Relaxed structures: IrO2

In IrO2, one O atom in 16 was replaced by F, P or As. All runs used one cell of 24 atoms, in which the atoms and the lattice relaxed.

IrO2 (Pa-3), relaxed in r2SCAN+D3(BJ)-ATM:
{"group": "Pa-3", "cell": {"a": 4.874}, "sites": [["Ir", "4a", 0, 0, 0], ["O", "8c", 0.1509, 0.6509, 0.8491]]}

IrO2 (Pa-3), relaxed in HSE12s:
{"group": "Pa-3", "cell": {"a": 4.828}, "sites": [["Ir", "4a", 0, 0, 0], ["O", "8c", 0.1509, 0.6509, 0.8491]]}

F substituting for O in IrO2 (Pa-3), 1 in 16, relaxed in r2SCAN:
{"group": "R3", "cell": {"a": 6.952, "c": 16.833}, "sites": [["F", "3a", 0, 0, 0.176], ["Ir", "3a", 0, 0, 0.0017], ["Ir", "3a", 0, 0, 0.4997], ["Ir", "9b", 0.0111, 0.5068, 0.5005], ["Ir", "9b", 0.1667, 0.8332, 0.3332], ["O", "3a", 0, 0, 0.3251], ["O", "3a", 0, 0, 0.6734], ["O", "3a", 0, 0, 0.8202], ["O", "9b", 0.0324, 0.7691, 0.9427], ["O", "9b", 0.0367, 0.769, 0.4419], ["O", "9b", 0.0996, 0.3975, 0.7257], ["O", "9b", 0.1005, 0.3966, 0.224]]}

F substituting for O in IrO2 (Pa-3), 1 in 16, relaxed in PBEsol:
{"group": "R3", "cell": {"a": 6.925, "c": 16.774}, "sites": [["F", "3a", 0, 0, 0.1768], ["Ir", "3a", 0, 0, 0.0019], ["Ir", "3a", 0, 0, 0.4997], ["Ir", "9b", 0.0115, 0.5069, 0.5006], ["Ir", "9b", 0.1666, 0.8331, 0.3333], ["O", "3a", 0, 0, 0.3252], ["O", "3a", 0, 0, 0.6733], ["O", "3a", 0, 0, 0.8183], ["O", "9b", 0.0321, 0.7691, 0.9427], ["O", "9b", 0.0356, 0.7685, 0.4418], ["O", "9b", 0.0993, 0.3974, 0.7259], ["O", "9b", 0.1004, 0.3968, 0.224]]}

F substituting for O in IrO2 (Pa-3), 1 in 16, relaxed in r2SCAN+D3(BJ)-ATM:
{"group": "R3", "cell": {"a": 6.942, "c": 16.811}, "sites": [["F", "3a", 0, 0, 0.1761], ["Ir", "3a", 0, 0, 0.0017], ["Ir", "3a", 0, 0, 0.4997], ["Ir", "9b", 0.011, 0.5068, 0.5005], ["Ir", "9b", 0.1667, 0.8332, 0.3332], ["O", "3a", 0, 0, 0.3251], ["O", "3a", 0, 0, 0.6734], ["O", "3a", 0, 0, 0.8201], ["O", "9b", 0.0323, 0.769, 0.9427], ["O", "9b", 0.0365, 0.7689, 0.4419], ["O", "9b", 0.0995, 0.3976, 0.7257], ["O", "9b", 0.1005, 0.3967, 0.224]]}

F substituting for O in IrO2 (Pa-3), 1 in 16, relaxed in HSE06:
{"group": "R3", "cell": {"a": 6.92, "c": 16.698}, "sites": [["F", "3a", 0, 0, 0.1756], ["Ir", "3a", 0, 0, 0.0013], ["Ir", "3a", 0, 0, 0.4997], ["Ir", "9b", 0.01, 0.5065, 0.5004], ["Ir", "9b", 0.1668, 0.8331, 0.3332], ["O", "3a", 0, 0, 0.3253], ["O", "3a", 0, 0, 0.673], ["O", "3a", 0, 0, 0.8221], ["O", "9b", 0.0327, 0.7687, 0.9426], ["O", "9b", 0.0375, 0.7689, 0.442], ["O", "9b", 0.0997, 0.3972, 0.7256], ["O", "9b", 0.1001, 0.3965, 0.2239]]}

P substituting for O in IrO2 (Pa-3), 1 in 16, relaxed in r2SCAN:
{"group": "R3", "cell": {"a": 7.12, "c": 16.511}, "sites": [["Ir", "3a", 0, 0, 0.0017], ["Ir", "3a", 0, 0, 0.498], ["Ir", "9b", 0.0093, 0.5047, 0.5008], ["Ir", "9b", 0.1709, 0.829, 0.3326], ["O", "3a", 0, 0, 0.3063], ["O", "3a", 0, 0, 0.6757], ["O", "3a", 0, 0, 0.82], ["O", "9b", 0.0285, 0.7675, 0.9438], ["O", "9b", 0.0329, 0.7652, 0.4412], ["O", "9b", 0.0978, 0.3962, 0.7244], ["O", "9b", 0.0987, 0.41, 0.2241], ["P", "3a", 0, 0, 0.1977]]}

P substituting for O in IrO2 (Pa-3), 1 in 16, relaxed in PBEsol:
{"group": "R3", "cell": {"a": 7.093, "c": 16.439}, "sites": [["Ir", "3a", 0, 0, 0.002], ["Ir", "3a", 0, 0, 0.498], ["Ir", "9b", 0.0101, 0.5052, 0.5007], ["Ir", "9b", 0.1704, 0.8294, 0.3326], ["O", "3a", 0, 0, 0.3078], ["O", "3a", 0, 0, 0.6751], ["O", "3a", 0, 0, 0.8189], ["O", "9b", 0.0277, 0.7672, 0.9439], ["O", "9b", 0.0326, 0.7653, 0.4412], ["O", "9b", 0.0971, 0.3965, 0.7244], ["O", "9b", 0.0981, 0.4098, 0.2241], ["P", "3a", 0, 0, 0.1971]]}

P substituting for O in IrO2 (Pa-3), 1 in 16, relaxed in r2SCAN+D3(BJ)-ATM:
{"group": "R3", "cell": {"a": 7.109, "c": 16.485}, "sites": [["Ir", "3a", 0, 0, 0.0018], ["Ir", "3a", 0, 0, 0.498], ["Ir", "9b", 0.0093, 0.5047, 0.5008], ["Ir", "9b", 0.1709, 0.829, 0.3326], ["O", "3a", 0, 0, 0.3064], ["O", "3a", 0, 0, 0.6756], ["O", "3a", 0, 0, 0.8199], ["O", "9b", 0.0282, 0.7674, 0.9438], ["O", "9b", 0.0326, 0.7651, 0.4412], ["O", "9b", 0.0976, 0.3963, 0.7244], ["O", "9b", 0.0985, 0.41, 0.2241], ["P", "3a", 0, 0, 0.1978]]}

P substituting for O in IrO2 (Pa-3), 1 in 16, relaxed in HSE06:
{"group": "R3", "cell": {"a": 7.1, "c": 16.323}, "sites": [["Ir", "3a", 0, 0, 0.0016], ["Ir", "3a", 0, 0, 0.498], ["Ir", "9b", 0.009, 0.5044, 0.5006], ["Ir", "9b", 0.1708, 0.3416, 0.3324], ["O", "3a", 0, 0, 0.3062], ["O", "3a", 0, 0, 0.6734], ["O", "3a", 0, 0, 0.8239], ["O", "9b", 0.0289, 0.7671, 0.9437], ["O", "9b", 0.034, 0.7638, 0.4414], ["O", "9b", 0.0975, 0.3952, 0.7243], ["O", "9b", 0.0979, 0.4073, 0.2235], ["P", "3a", 0, 0, 0.199]]}

As substituting for O in IrO2 (Pa-3), 1 in 16, relaxed in r2SCAN:
{"group": "R3", "cell": {"a": 7.178, "c": 16.506}, "sites": [["As", "3a", 0, 0, 0.1955], ["Ir", "3a", 0, 0, 0.0024], ["Ir", "3a", 0, 0, 0.4983], ["Ir", "9b", 0.0183, 0.5094, 0.5003], ["Ir", "9b", 0.1706, 0.8288, 0.3328], ["O", "3a", 0, 0, 0.3131], ["O", "3a", 0, 0, 0.6734], ["O", "3a", 0, 0, 0.8168], ["O", "9b", 0.0288, 0.7697, 0.9442], ["O", "9b", 0.0351, 0.7661, 0.4415], ["O", "9b", 0.0963, 0.3928, 0.7242], ["O", "9b", 0.0984, 0.4098, 0.2238]]}

As substituting for O in IrO2 (Pa-3), 1 in 16, relaxed in PBEsol:
{"group": "R3", "cell": {"a": 7.151, "c": 16.432}, "sites": [["As", "3a", 0, 0, 0.1948], ["Ir", "3a", 0, 0, 0.0028], ["Ir", "3a", 0, 0, 0.4983], ["Ir", "9b", 0.0193, 0.51, 0.5003], ["Ir", "9b", 0.1701, 0.829, 0.3328], ["O", "3a", 0, 0, 0.3146], ["O", "3a", 0, 0, 0.6726], ["O", "3a", 0, 0, 0.8155], ["O", "9b", 0.0283, 0.7693, 0.9444], ["O", "9b", 0.0349, 0.7663, 0.4416], ["O", "9b", 0.0958, 0.3931, 0.7243], ["O", "9b", 0.0978, 0.4095, 0.2238]]}

As substituting for O in IrO2 (Pa-3), 1 in 16, relaxed in r2SCAN+D3(BJ)-ATM:
{"group": "R3", "cell": {"a": 7.167, "c": 16.48}, "sites": [["As", "3a", 0, 0, 0.1956], ["Ir", "3a", 0, 0, 0.0024], ["Ir", "3a", 0, 0, 0.4983], ["Ir", "9b", 0.0183, 0.5094, 0.5003], ["Ir", "9b", 0.1706, 0.8288, 0.3328], ["O", "3a", 0, 0, 0.3133], ["O", "3a", 0, 0, 0.6733], ["O", "3a", 0, 0, 0.8166], ["O", "9b", 0.0285, 0.7695, 0.9442], ["O", "9b", 0.0349, 0.7659, 0.4415], ["O", "9b", 0.0961, 0.393, 0.7242], ["O", "9b", 0.0982, 0.4099, 0.2238]]}

As substituting for O in IrO2 (Pa-3), 1 in 16, relaxed in HSE12s:
{"group": "R3", "cell": {"a": 7.133, "c": 16.228}, "sites": [["As", "3a", 0, 0, 0.1974], ["Ir", "3a", 0, 0, 0.0021], ["Ir", "3a", 0, 0, 0.4982], ["Ir", "9b", 0.0174, 0.5081, 0.5002], ["Ir", "9b", 0.1707, 0.8286, 0.3326], ["O", "3a", 0, 0, 0.3127], ["O", "3a", 0, 0, 0.6712], ["O", "3a", 0, 0, 0.8213], ["O", "9b", 0.0287, 0.7692, 0.9438], ["O", "9b", 0.0367, 0.7635, 0.4419], ["O", "9b", 0.0956, 0.3916, 0.7242], ["O", "9b", 0.097, 0.4066, 0.223]]}

As substituting for O in IrO2 (Pa-3), 1 in 16, relaxed in HSE06:
{"group": "R3", "cell": {"a": 7.161, "c": 16.308}, "sites": [["As", "3a", 0, 0, 0.1964], ["Ir", "3a", 0, 0, 0.0022], ["Ir", "3a", 0, 0, 0.4984], ["Ir", "9b", 0.0175, 0.5086, 0.5003], ["Ir", "9b", 0.1706, 0.829, 0.3327], ["O", "3a", 0, 0, 0.3131], ["O", "3a", 0, 0, 0.6706], ["O", "3a", 0, 0, 0.8204], ["O", "9b", 0.0287, 0.7691, 0.9441], ["O", "9b", 0.0365, 0.7645, 0.4418], ["O", "9b", 0.0956, 0.3915, 0.7241], ["O", "9b", 0.0974, 0.4072, 0.2233]]}
